Relaxed structures from a DFT study of interstitial Mo in CeO2 (Fm-3m)

They can include metastable forms and reference structures, such as a clean host or a free molecule. Learned potentials proposed many of the starting structures, and made any amorphous part.

A periodic cell (Ce20MoO40, charge +4, atomic moments summing to 1.8 μB), relaxed in r2SCAN:
61
Lattice="-2.7188 5.4377 8.1565 8.1565 5.4377 2.7188 -8.1565 5.4377 -2.7188" pbc="T T T"
O -4.082 4.098 -1.356
O -6.767 6.773 -1.358
O -4.067 6.792 -1.349
Ce -2.719 2.714 -0.003
Ce -5.425 5.446 0.006
Ce -2.716 8.159 -0.004
O -4.065 4.082 1.344
O -1.372 6.791 1.343
O -1.361 9.521 1.342
O -1.355 4.096 1.35
O 1.381 4.09 1.353
O 4.079 4.083 1.372
O -4.071 6.776 1.361
O 1.329 6.773 1.351
O 4.07 6.777 1.379
O -4.057 9.533 1.365
O 1.337 9.529 1.358
O -6.913 6.925 1.489
Ce 0.017 2.713 2.495
Ce -2.71 5.427 2.702
Ce 2.725 5.418 2.735
Mo -8.159 8.162 2.717
Ce -5.215 8.156 2.733
Ce -0.036 8.157 2.676
Ce -2.7 10.893 2.711
O -9.425 9.414 3.968
O -6.932 9.385 3.958
O -4.074 6.781 4.097
O -1.38 6.794 4.056
O 1.376 6.811 4.053
O 4.094 6.79 4.075
O 6.806 6.777 4.053
O -4.085 9.537 4.106
O -1.381 9.503 4.059
O 1.378 9.519 4.053
O -4.082 12.22 4.053
O -1.225 3.947 4.195
O 1.271 3.978 4.183
O -1.255 12.334 4.164
Ce 0.001 5.665 5.435
Ce 2.757 8.157 5.397
Ce 0.001 10.652 5.435
Ce -5.446 10.864 5.449
Ce -2.945 13.595 5.419
Ce -2.757 8.157 5.471
O 1.256 12.333 6.708
O -1.241 12.364 6.66
O -4.092 6.791 6.795
O -1.377 6.81 6.816
O 1.382 6.793 6.813
O -4.091 9.519 6.807
O -1.378 9.52 6.817
O 1.382 9.502 6.81
O 4.085 9.537 6.764
O -4.086 12.212 6.79
Ce -2.733 10.886 8.144
Ce -2.726 16.291 8.135
Ce 0.038 8.157 8.19
Ce 2.7 10.894 8.159
Ce -0.017 13.589 8.38
O 4.057 9.534 9.504

A periodic cell (Ce20MoO40, charge +2), relaxed in r2SCAN:
61
Lattice="-2.7188 5.4377 8.1565 8.1565 5.4377 2.7188 -8.1565 5.4377 -2.7188" pbc="T T T"
O -6.772 6.778 -1.367
O -4.079 4.1 -1.341
O -4.078 6.795 -1.348
Ce -2.718 2.718 -0.002
Ce -5.438 5.453 0.018
Ce -2.717 8.155 -0.003
O -1.357 4.1 1.336
O -1.359 6.794 1.344
O -1.359 9.516 1.343
O -4.065 4.079 1.356
O 1.383 4.096 1.351
O 4.078 4.079 1.372
O -4.058 6.774 1.359
O 1.334 6.777 1.361
O 4.077 6.776 1.378
O -6.878 6.884 1.45
O -4.056 9.537 1.358
O 1.336 9.534 1.362
Ce 0.01 2.717 2.561
Ce -2.699 5.42 2.714
Ce 2.72 5.421 2.738
Mo -8.156 8.157 2.716
Ce -5.281 8.157 2.727
Ce -0.026 8.157 2.691
Ce -2.697 10.892 2.716
O -9.437 9.43 3.984
O -6.89 9.427 3.995
O -4.083 12.216 4.05
O -4.073 6.777 4.1
O -1.379 6.803 4.054
O 1.381 6.804 4.055
O 4.093 6.795 4.076
O 6.799 6.775 4.053
O -4.074 9.535 4.1
O -1.38 9.506 4.053
O 1.382 9.507 4.056
O -1.267 3.99 4.157
O 1.281 3.991 4.166
O -1.268 12.32 4.155
Ce 0.001 5.598 5.435
Ce 2.743 8.155 5.408
Ce 0 10.71 5.434
Ce -5.456 10.859 5.436
Ce -2.875 13.592 5.424
Ce -2.745 8.158 5.459
O -1.277 12.322 6.7
O 1.268 12.319 6.715
O -4.091 6.794 6.793
O -1.382 6.805 6.813
O 1.38 6.804 6.816
O -4.092 9.516 6.795
O -1.382 9.507 6.815
O 1.38 9.506 6.816
O 4.073 9.534 6.77
O -4.099 12.212 6.792
Ce -2.721 10.892 8.131
Ce -2.719 16.294 8.135
Ce 0.027 8.155 8.178
Ce 2.697 10.891 8.155
Ce -0.011 13.594 8.31
O 4.057 9.537 9.511

A periodic cell (Ce20MoO40, charge +6), relaxed in r2SCAN:
61
Lattice="-2.7188 5.4377 8.1565 8.1565 5.4377 2.7188 -8.1565 5.4377 -2.7188" pbc="T T T"
O -6.728 6.722 -1.32
Ce -5.372 5.383 -0.06
Ce -2.716 2.672 -0.003
Ce -2.727 8.189 0.007
Ce -0.061 5.393 0.053
O 1.341 4.03 1.328
O -4.062 4.073 1.28
O 1.297 6.727 1.311
O -1.435 6.788 1.348
O -1.315 9.516 1.335
O -1.372 4.08 1.429
O 4.029 4.076 1.391
O -4.161 6.775 1.35
O -3.994 9.519 1.403
O 1.383 9.462 1.37
O 4.043 6.772 1.466
O -7.084 7.115 1.69
Ce 0.016 2.647 2.375
Ce -2.763 5.47 2.66
Mo -8.177 8.208 2.684
Ce -5.127 8.186 2.749
Ce -0.051 8.162 2.659
Ce -2.659 10.927 2.733
Ce 2.699 5.377 2.787
O -7.126 9.203 3.81
O -1.381 6.718 4.044
O 6.832 6.766 3.968
O -9.582 9.569 4.001
O 1.388 9.625 4.042
O -1.35 12.235 4.007
O 1.393 4.117 4.119
O -4.025 6.835 4.057
O 4.101 6.783 4.129
O 1.359 6.916 4.053
O -1.374 9.427 4.084
O -4.13 9.57 4.147
O -4.125 12.265 4.096
O -1.056 3.801 4.313
Ce -0.002 5.802 5.435
Ce 2.774 8.164 5.376
Ce 0.009 10.555 5.445
Ce -3.05 13.636 5.411
Ce -2.762 8.168 5.494
Ce -5.391 10.914 5.504
O -1.064 12.562 6.464
O -4.094 6.789 6.746
O -6.78 9.512 6.713
O 4.126 9.571 6.728
O 1.387 6.701 6.828
O -1.348 6.923 6.82
O 1.379 9.403 6.784
O -1.384 9.634 6.827
O -6.726 12.225 6.812
O -4 12.218 6.812
O -4.088 9.516 6.867
O 1.374 12.179 6.884
Ce 2.668 10.917 8.148
Ce -2.7 16.253 8.078
Ce 0.059 8.163 8.211
Ce -0.007 13.516 8.465
O 3.98 9.516 9.488

A periodic cell (Ce20MoO40, charge +3, atomic moments summing to 0.9 μB), relaxed in r2SCAN:
61
Lattice="-2.7188 5.4377 8.1565 8.1565 5.4377 2.7188 -8.1565 5.4377 -2.7188" pbc="T T T"
O -6.768 6.773 -1.363
O -4.073 6.793 -1.35
O -4.08 4.1 -1.346
Ce -2.716 2.716 -0.002
Ce -5.43 5.454 0.013
Ce -2.72 8.158 -0.002
O -1.358 4.101 1.341
O -1.364 6.794 1.343
O -1.358 9.519 1.344
O -4.066 4.08 1.351
O 1.385 4.095 1.351
O 4.079 4.081 1.37
O -4.062 6.773 1.359
O 1.33 6.775 1.358
O 4.075 6.775 1.379
O -4.056 9.537 1.361
O 1.335 9.533 1.362
O -6.899 6.896 1.469
Ce 0.012 2.717 2.534
Ce -2.702 5.423 2.709
Ce 2.724 5.416 2.736
Mo -8.157 8.157 2.717
Ce -5.258 8.156 2.726
Ce -0.031 8.156 2.68
Ce -2.7 10.892 2.711
O -9.428 9.428 3.974
O -6.911 9.416 3.973
O -4.083 12.216 4.05
O -4.074 6.778 4.1
O -1.378 6.802 4.058
O 1.377 6.81 4.056
O 4.091 6.793 4.075
O 6.801 6.774 4.054
O -4.078 9.537 4.105
O -1.379 9.503 4.059
O 1.378 9.509 4.057
O -1.246 3.978 4.177
O 1.27 3.99 4.177
O -1.259 12.322 4.163
Ce 0 5.661 5.434
Ce 2.756 8.155 5.406
Ce 0 10.651 5.435
Ce -5.454 10.861 5.442
Ce -2.899 13.595 5.423
Ce -2.756 8.155 5.465
O -1.259 12.332 6.68
O 1.259 12.32 6.706
O -4.091 6.793 6.794
O -1.375 6.81 6.813
O 1.378 6.803 6.812
O -4.091 9.518 6.799
O -1.377 9.509 6.813
O 1.378 9.501 6.811
O 4.078 9.537 6.765
O -4.093 12.211 6.793
Ce -2.726 10.887 8.138
Ce 0.029 8.156 8.192
Ce 2.7 10.892 8.158
Ce -0.01 13.592 8.332
O 4.057 9.536 9.51
Ce 5.434 10.858 10.853

A periodic cell (Ce20MoO40, charge +5, atomic moments summing to 0.9 μB), relaxed in r2SCAN:
61
Lattice="-2.7188 5.4377 8.1565 8.1565 5.4377 2.7188 -8.1565 5.4377 -2.7188" pbc="T T T"
O -6.733 6.747 -1.31
Ce -2.72 2.685 -0.004
Ce -5.383 5.4 -0.039
Ce -0.054 5.402 0.032
Ce -2.72 8.184 -0.001
O -4.067 4.078 1.297
O 1.346 4.054 1.317
O 1.296 6.749 1.304
O -4.141 6.78 1.345
O -1.419 6.792 1.347
O -1.32 9.515 1.333
O -1.373 4.089 1.417
O 4.038 4.077 1.381
O 4.046 6.777 1.444
O -3.998 9.53 1.388
O 1.375 9.49 1.393
O -7.075 6.993 1.662
Ce 0.014 2.682 2.455
Ce -2.752 5.469 2.665
Mo -8.162 8.173 2.708
Ce -5.18 8.182 2.734
Ce -0.045 8.157 2.659
Ce -2.675 10.925 2.726
Ce 2.709 5.382 2.763
O -7.095 9.319 3.805
O -1.38 6.752 4.048
O 6.829 6.776 3.99
O 1.366 6.868 4.049
O 1.387 9.567 4.05
O -1.376 12.3 4.016
O 1.404 4.02 4.071
O -4.031 6.817 4.061
O 4.102 6.793 4.119
O -9.566 9.459 4.077
O -1.383 9.452 4.071
O -4.129 9.56 4.139
O -4.123 12.255 4.09
O -1.066 3.89 4.341
Ce 0.001 5.777 5.435
Ce 2.775 8.159 5.388
Ce 0.003 10.549 5.436
Ce -2.978 13.622 5.419
Ce -2.774 8.161 5.48
Ce -5.404 10.906 5.487
O -1.079 12.431 6.49
O -6.784 9.526 6.732
O 4.129 9.56 6.731
O 1.382 6.749 6.822
O -4.099 6.794 6.753
O -1.364 6.869 6.82
O 1.384 9.446 6.799
O -1.386 9.568 6.82
O -6.738 12.23 6.804
O -4.017 12.218 6.807
O -4.088 9.516 6.853
O 1.383 12.286 6.858
Ce 2.675 10.927 8.146
Ce -2.708 16.257 8.106
Ce 0.046 8.156 8.211
Ce -0.011 13.556 8.409
O 3.996 9.53 9.484

A periodic cell (Ce20MoO40, charge +5, atomic moments summing to 0.9 μB), relaxed in r2SCAN:
61
Lattice="-2.7188 5.4377 8.1565 8.1565 5.4377 2.7188 -8.1565 5.4377 -2.7188" pbc="T T T"
O -4.088 6.843 -1.351
O -4.079 4.168 -1.315
O -6.733 6.788 -1.334
Ce -2.739 2.955 0.006
Ce -2.709 7.747 0.041
Ce -5.487 5.411 0.086
O -1.527 9.591 1.248
O 1.426 4.039 1.334
O -6.807 6.805 1.349
O -4.1 3.987 1.434
O -1.335 4.066 1.394
O -4.088 6.686 1.433
O -1.351 6.764 1.42
O 1.282 6.767 1.41
O -3.97 9.519 1.373
O 1.342 9.468 1.457
O 4.388 4.333 1.659
Ce -0.015 2.665 2.748
Ce 2.522 5.448 2.697
Ce -5.408 8.201 2.707
Ce -2.672 5.388 2.824
Ce 0.021 8.12 2.789
Mo 5.572 5.261 2.883
Ce -2.712 10.917 3.052
O 4.389 6.538 3.756
O -1.361 4.066 4.131
O 1.351 4.077 4.069
O -1.289 6.79 4.116
O 1.452 6.824 4.113
O -9.434 9.511 4.115
O -6.748 9.517 4.072
O -4.06 9.53 4.146
O -1.342 9.498 4.096
O -4.125 12.287 4.073
O 6.835 6.634 4.173
O -4.012 6.841 4.174
O 1.348 9.513 4.173
O -1.373 12.264 4.208
Ce 0.036 5.414 5.449
Ce -2.655 8.171 5.447
Ce -5.477 10.856 5.415
Ce 2.674 8.207 5.53
Ce -10.573 10.859 5.499
Ce 0.013 10.907 5.481
Ce -2.719 13.637 5.531
O 1.407 12.256 6.714
O -1.393 6.816 6.822
O 1.321 6.807 6.816
O -4.049 9.419 6.801
O -1.34 9.505 6.789
O -4.064 12.124 6.801
O 1.354 9.517 6.903
O 4.073 9.546 6.865
O -1.349 12.232 6.868
O -4.399 6.539 7.15
Ce 2.708 10.95 7.984
Ce -0.012 8.131 8.145
Ce -2.669 10.828 8.154
Ce 0.038 13.557 8.179
O 1.257 12.283 9.401
O 4.119 9.516 9.687

A periodic cell (Ce39MoO78, charge +4, atomic moments summing to 1.8 μB), relaxed in r2SCAN:
118
Lattice="-8.1565 5.4377 8.1565 -8.1565 -8.1565 5.4377 8.1565 5.4377 8.1565" pbc="T T T"
O -1.371 -1.348 1.375
Ce -2.701 -0.024 2.701
O -4.076 -4.08 4.079
O -4.059 -1.363 4.067
O -1.359 -1.364 4.081
O -1.36 1.341 4.055
O 1.357 1.362 4.074
O -4.206 1.485 4.208
Ce -2.7 -2.743 5.44
Ce -5.438 -0.233 5.439
Ce 0.026 -0.025 5.436
Mo -5.439 2.719 5.439
Ce -2.487 2.717 5.439
Ce 2.719 2.717 5.438
Ce -5.439 -5.409 5.454
O -6.67 1.486 6.671
O -4.185 1.465 6.693
O -4.206 3.949 6.668
O -6.69 3.969 6.688
O -6.797 -6.789 6.791
O -6.796 -4.074 6.801
O -4.083 -4.076 6.801
O -6.82 -1.359 6.822
O -4.06 -1.368 6.819
O -1.349 -1.375 6.81
O -1.349 1.337 6.812
O 1.362 1.355 6.794
O -1.36 4.094 6.823
O 1.356 4.072 6.801
O 4.074 4.073 6.801
Ce -8.131 -5.439 8.133
Ce 2.718 5.397 8.137
Ce -5.439 -2.741 8.196
Ce -8.175 -0.02 8.179
Ce -2.708 -0.012 8.174
Ce 0.026 2.717 8.182
Ce -5.439 2.717 8.39
O -9.506 -4.06 9.502
O -6.795 -4.077 9.521
O -4.076 -4.075 9.519
O -6.802 -1.357 9.526
O -4.08 -1.354 9.526
O -9.507 -1.347 9.504
O -1.374 -1.343 9.498
O -6.819 1.346 9.52
O -4.062 1.349 9.526
O -9.518 1.361 9.52
O -1.362 1.367 9.519
O 1.361 1.352 9.512
O -6.817 4.098 9.522
O -4.058 4.101 9.515
O -1.346 4.094 9.534
O 1.36 4.067 9.524
O 4.082 4.067 9.52
Ce -8.13 -2.697 10.878
Ce -2.746 -2.696 10.876
Ce -10.856 0.021 10.874
Ce -5.438 -0.018 10.906
Ce -0.022 0.022 10.873
Ce -8.177 2.719 10.899
Ce -2.699 2.721 10.899
Ce 2.719 2.687 10.86
Ce -0.012 5.419 10.865
Ce -5.439 5.475 10.896
O -12.216 -1.358 12.248
O -9.515 -1.357 12.232
O -6.795 -1.365 12.24
O -4.08 -1.365 12.241
O -1.359 -1.359 12.227
O -9.517 1.358 12.236
O -6.8 1.358 12.235
O -4.077 1.358 12.236
O -1.36 1.358 12.235
O 1.356 1.358 12.235
O -6.795 4.08 12.232
O -4.08 4.08 12.229
O -1.359 4.075 12.243
O 1.342 4.067 12.225
O -4.082 6.799 12.232
O -1.37 6.781 12.214
O 1.465 6.901 12.344
Ce -10.858 -2.697 13.613
Ce -0.013 -2.703 13.606
Ce -8.177 -0.004 13.572
Ce -2.698 -0.004 13.572
Ce -5.438 2.733 13.565
Ce -0.021 2.695 13.598
Ce -2.746 5.411 13.594
Ce -0.234 8.154 13.594
O -12.232 -1.351 14.949
O -9.528 -1.373 14.94
O -6.816 -1.383 14.948
O -1.346 -1.378 14.935
O -4.061 1.367 14.944
O -6.801 4.072 14.944
O -4.079 4.07 14.946
O -4.076 6.791 14.95
O -4.057 -1.385 14.956
O -9.517 1.355 14.95
O -6.818 1.369 14.952
O -1.361 1.35 14.953
O -1.373 4.059 14.97
O -1.362 6.771 14.971
O -1.369 9.529 14.975
Ce -5.437 -0.003 16.081
Ce -10.903 0.001 16.29
Ce -8.175 2.735 16.29
Ce -2.708 2.728 16.296
Ce -5.438 5.457 16.274
Ce -2.747 8.153 16.337
O -6.82 4.076 17.649
O -9.518 1.383 17.656
O -4.06 4.083 17.651
O -4.082 6.791 17.669
O -6.67 1.228 17.798
O -4.186 1.25 17.779
Ce -5.438 2.95 19.031
O -6.815 4.086 20.401

A periodic cell (Ce39MoO78, charge +2), relaxed in r2SCAN:
118
Lattice="-8.1565 5.4377 8.1565 -8.1565 -8.1565 5.4377 8.1565 5.4377 8.1565" pbc="T T T"
O -1.372 -1.348 1.375
Ce -2.713 -0.003 2.716
O -4.075 -4.078 4.078
O -4.06 -1.369 4.064
O -1.358 -1.362 4.085
O -1.348 1.343 4.057
O 1.362 1.361 4.076
O -4.165 1.447 4.166
Ce -5.438 -5.418 5.448
Ce -2.703 -2.733 5.442
Ce -5.438 -0.164 5.439
Ce 0.018 -0.019 5.44
Mo -5.438 2.719 5.437
Ce -2.554 2.719 5.438
Ce 2.719 2.719 5.437
O -6.71 1.447 6.71
O -4.165 1.447 6.711
O -6.71 3.991 6.709
O -4.165 3.991 6.708
O -6.796 -6.792 6.794
O -6.795 -4.079 6.798
O -4.08 -4.079 6.799
O -6.817 -1.37 6.818
O -4.057 -1.37 6.817
O -1.347 -1.373 6.808
O -1.347 1.338 6.813
O 1.362 1.358 6.796
O -1.348 4.096 6.819
O 1.362 4.077 6.798
O 4.075 4.077 6.798
Ce -8.139 -5.44 8.137
Ce 2.719 5.413 8.142
Ce -5.438 -2.733 8.181
Ce -8.162 -0.003 8.159
Ce -2.714 -0.003 8.159
Ce 0.017 2.722 8.176
Ce -2.714 5.441 8.16
Ce 8.151 5.44 8.159
Ce -5.438 2.721 8.32
O -9.503 -4.057 9.499
O -6.795 -4.076 9.518
O -4.08 -4.077 9.517
O -6.796 -1.356 9.52
O -4.08 -1.356 9.521
O -9.504 -1.345 9.505
O -1.372 -1.345 9.504
O -6.816 1.346 9.526
O -4.06 1.346 9.526
O -9.516 1.366 9.518
O -1.359 1.367 9.519
O 1.362 1.36 9.514
O -6.817 4.099 9.526
O -4.059 4.099 9.526
O -1.347 4.089 9.53
O 1.361 4.074 9.519
O 4.078 4.074 9.518
Ce -8.139 -2.7 10.873
Ce -2.736 -2.699 10.873
Ce -10.859 0.014 10.87
Ce -5.438 -0.01 10.895
Ce -0.016 0.014 10.87
Ce -8.172 2.724 10.889
Ce -2.704 2.724 10.889
Ce 2.719 2.699 10.865
Ce -0.005 5.435 10.871
Ce -5.438 5.462 10.89
O -9.515 -1.356 12.227
O -6.796 -1.361 12.234
O -4.08 -1.361 12.234
O -1.36 -1.356 12.227
O -12.216 -1.35 12.249
O -9.516 1.36 12.235
O -6.799 1.359 12.234
O -4.076 1.359 12.235
O -1.359 1.359 12.234
O 1.356 1.359 12.235
O -6.796 4.08 12.236
O -4.08 4.079 12.235
O -1.36 4.075 12.241
O 1.341 4.068 12.22
O -4.081 6.798 12.233
O -1.371 6.78 12.212
O 1.446 6.884 12.323
Ce -8.172 -0.005 13.58
Ce -2.703 -0.005 13.58
Ce -5.438 2.729 13.575
Ce -0.016 2.705 13.599
Ce -2.736 5.419 13.596
Ce -0.165 8.157 13.593
O -9.528 -1.37 14.939
O -6.817 -1.38 14.942
O -4.058 -1.38 14.944
O -1.347 -1.371 14.938
O -6.816 1.373 14.944
O -4.059 1.373 14.943
O -6.795 4.075 14.949
O -12.236 -1.355 14.95
O -9.516 1.353 14.95
O -1.359 1.353 14.951
O -4.079 4.076 14.95
O -1.371 4.064 14.964
O -4.08 6.796 14.951
O -1.371 6.776 14.97
O -1.371 9.533 14.974
Ce -5.437 -0.002 16.149
Ce -10.893 -0.002 16.293
Ce -8.161 2.722 16.31
Ce -2.713 2.722 16.31
Ce -5.438 5.453 16.288
Ce -2.736 8.159 16.331
O -9.528 1.381 17.656
O -6.818 4.089 17.652
O -4.058 4.089 17.652
O -4.08 6.798 17.671
O -6.71 1.271 17.758
O -4.166 1.272 17.759
Ce -5.438 2.883 19.029
O -6.816 4.088 20.405

A periodic cell (Ce39MoO78, charge +6), relaxed in r2SCAN:
118
Lattice="-8.1565 5.4377 8.1565 -8.1565 -8.1565 5.4377 8.1565 5.4377 8.1565" pbc="T T T"
O -1.334 -1.397 1.326
Ce -2.624 -0.096 2.612
O -1.336 -1.388 4.031
O -4.047 -1.298 4.046
O -1.444 1.322 4.025
O -4.083 -4.075 4.074
O 1.31 1.361 4.053
O -4.393 1.663 4.388
Ce -2.704 -2.742 5.419
Ce -5.44 -0.334 5.446
Ce 0.035 -0.022 5.405
Mo -5.456 2.746 5.414
Ce -2.382 2.713 5.44
Ce 2.714 2.716 5.431
Ce -5.448 -5.385 5.466
O -6.486 1.675 6.488
O -4.393 3.778 6.491
O -6.77 -6.785 6.766
O -4.1 -4.086 6.801
O -6.811 -4.046 6.802
O -4.1 -1.437 6.793
O -6.847 -1.286 6.838
O -1.389 -1.333 6.756
O -4.031 1.325 6.849
O -1.262 1.379 6.78
O 1.404 1.362 6.783
O -6.846 4.124 6.785
O -1.443 4.111 6.847
O 1.309 4.07 6.812
O 4.025 4.066 6.787
Ce -8.127 -5.447 8.105
Ce -2.748 0.035 8.147
Ce 2.719 5.373 8.123
Ce -5.446 -2.745 8.213
Ce -8.259 -0.106 8.249
Ce 0.031 2.726 8.203
Ce -5.428 2.712 8.491
O -4.033 4.116 9.442
O -9.431 -4.103 9.527
O -6.759 -4.085 9.521
O -4.04 -4.06 9.517
O -6.838 -1.38 9.541
O -4.116 -1.336 9.528
O -1.406 -1.31 9.459
O -9.544 1.319 9.536
O -6.833 1.324 9.451
O 1.346 1.33 9.504
O -1.379 1.407 9.509
O 4.11 4.048 9.495
O 1.388 4.065 9.539
O -9.549 -1.392 9.551
O -4.091 1.381 9.598
O -6.78 4.075 9.571
O -1.317 4.133 9.565
Ce 2.708 2.673 10.843
Ce -8.124 -2.702 10.897
Ce -2.76 -2.671 10.864
Ce -10.861 0.027 10.884
Ce -5.437 -0.032 10.922
Ce -0.046 0.04 10.856
Ce -8.173 2.704 10.89
Ce -2.682 2.733 10.91
Ce 0.025 5.448 10.908
Ce -5.438 5.494 10.891
O -6.785 -1.369 12.223
O -1.347 -1.365 12.185
O -9.519 1.358 12.229
O -6.799 1.357 12.227
O -4.068 1.357 12.237
O -1.363 1.359 12.232
O 1.341 1.367 12.232
O -6.782 4.083 12.23
O -4.072 4.084 12.199
O -4.131 6.804 12.234
O 1.314 6.779 12.2
O -12.206 -1.411 12.262
O -4.072 -1.369 12.261
O -9.497 -1.335 12.27
O 1.369 4.01 12.257
O -1.346 4.084 12.278
O -1.462 6.808 12.251
Ce -5.436 2.746 13.54
Ce -8.179 0.012 13.563
Ce -2.68 -0.016 13.555
Ce -0.044 2.686 13.607
Ce -2.76 5.387 13.598
Ce -0.355 8.157 13.59
Ce -10.783 -2.626 13.693
O -6.784 -1.365 14.869
O -1.317 -1.415 14.897
O -4.09 1.334 14.875
O -9.544 1.399 14.922
O -4.115 4.049 14.936
O -6.836 4.091 14.918
O -4.037 6.776 14.943
O -1.463 9.502 14.931
O -4.036 -1.406 15.017
O -12.203 -1.333 14.965
O -9.494 -1.322 14.978
O -1.38 1.313 14.958
O -6.836 1.387 15
O -1.409 4.026 15.005
O -1.287 6.745 14.986
Ce -5.442 -0.013 15.955
Ce -8.256 2.819 16.214
Ce -5.446 5.464 16.247
Ce -10.92 0.026 16.288
Ce -2.754 2.679 16.321
Ce -2.764 8.129 16.329
O -9.447 1.411 17.633
O -4.059 1.386 17.644
O -6.849 4.015 17.625
O -4.097 4.156 17.664
O -4.1 6.804 17.662
O -6.508 1.07 17.943
Ce -5.446 3.075 19.022
O -6.792 4.166 20.366
Ce -8.131 2.71 21.705

A periodic cell (Ce39MoO78, charge +3, atomic moments summing to 0.9 μB), relaxed in r2SCAN:
118
Lattice="-8.1565 5.4377 8.1565 -8.1565 -8.1565 5.4377 8.1565 5.4377 8.1565" pbc="T T T"
O -1.372 -1.346 1.375
Ce -2.706 -0.01 2.708
O -4.073 -4.079 4.077
O -4.063 -1.369 4.067
O -1.359 -1.364 4.083
O -1.355 1.344 4.054
O 1.36 1.362 4.073
O -4.186 1.456 4.188
Ce -2.696 -2.739 5.442
Ce -5.438 -0.224 5.441
Ce 0.019 -0.02 5.436
Mo -5.438 2.719 5.437
Ce -2.537 2.719 5.437
Ce 2.719 2.719 5.437
Ce -5.438 -5.409 5.455
O -6.689 1.459 6.69
O -4.181 1.455 6.696
O -6.694 3.985 6.691
O -4.186 3.981 6.686
O -6.797 -6.789 6.791
O -6.795 -4.076 6.801
O -4.08 -4.077 6.801
O -6.815 -1.367 6.818
O -4.061 -1.37 6.816
O -1.348 -1.375 6.809
O -1.352 1.338 6.813
O 1.361 1.358 6.792
O -1.356 4.094 6.821
O 1.36 4.076 6.801
O 4.077 4.076 6.801
Ce -8.138 -5.439 8.136
Ce 2.719 5.409 8.141
Ce -5.438 -2.739 8.192
Ce -8.169 -0.008 8.167
Ce -2.709 -0.006 8.165
Ce 0.019 2.721 8.177
Ce -5.438 2.722 8.337
O -9.508 -4.057 9.499
O -6.795 -4.076 9.521
O -4.078 -4.076 9.52
O -6.798 -1.356 9.522
O -4.079 -1.355 9.523
O -9.505 -1.343 9.504
O -1.372 -1.342 9.501
O -6.817 1.347 9.52
O -4.06 1.348 9.521
O -9.516 1.366 9.52
O -1.361 1.368 9.52
O 1.361 1.357 9.511
O -6.817 4.1 9.519
O -4.057 4.101 9.518
O -1.345 4.093 9.532
O 1.36 4.071 9.522
O 4.079 4.07 9.52
Ce -8.138 -2.698 10.876
Ce -2.737 -2.698 10.875
Ce -10.853 0.02 10.869
Ce -5.438 -0.012 10.899
Ce -0.023 0.021 10.869
Ce -8.171 2.725 10.89
Ce -2.704 2.725 10.89
Ce 2.719 2.69 10.857
Ce -0.01 5.43 10.866
Ce -5.437 5.467 10.89
O -9.516 -1.355 12.228
O -6.795 -1.362 12.237
O -4.08 -1.363 12.237
O -1.359 -1.355 12.227
O -12.219 -1.35 12.245
O -9.514 1.359 12.234
O -6.799 1.359 12.234
O -4.076 1.359 12.235
O -1.361 1.359 12.234
O 1.354 1.359 12.235
O -6.795 4.082 12.232
O -4.08 4.081 12.231
O -1.359 4.075 12.241
O 1.344 4.066 12.225
O -4.08 6.799 12.231
O -1.366 6.782 12.211
O 1.462 6.89 12.34
Ce -10.863 -2.709 13.605
Ce -0.011 -2.711 13.602
Ce -8.171 -0.006 13.578
Ce -2.704 -0.006 13.578
Ce -5.438 2.731 13.569
Ce -0.023 2.699 13.599
Ce -2.737 5.417 13.593
Ce -0.181 8.157 13.594
O -12.234 -1.351 14.947
O -9.529 -1.372 14.938
O -6.818 -1.381 14.949
O -1.345 -1.374 14.936
O -9.516 1.353 14.948
O -6.817 1.373 14.949
O -4.06 1.372 14.946
O -1.361 1.352 14.95
O -6.798 4.075 14.946
O -4.078 4.075 14.947
O -4.078 6.795 14.948
O -4.057 -1.381 14.952
O -1.371 4.061 14.966
O -1.364 6.775 14.971
O -1.366 9.531 14.975
Ce -5.438 -0.003 16.132
Ce -10.894 -0.001 16.293
Ce -8.168 2.728 16.301
Ce -2.709 2.725 16.303
Ce -5.438 5.458 16.276
Ce -2.737 8.158 16.332
O -9.521 1.382 17.655
O -6.816 4.087 17.652
O -4.061 4.088 17.652
O -4.08 6.796 17.667
O -6.69 1.259 17.778
O -4.181 1.264 17.773
Ce -5.438 2.942 19.027
O -6.812 4.09 20.4
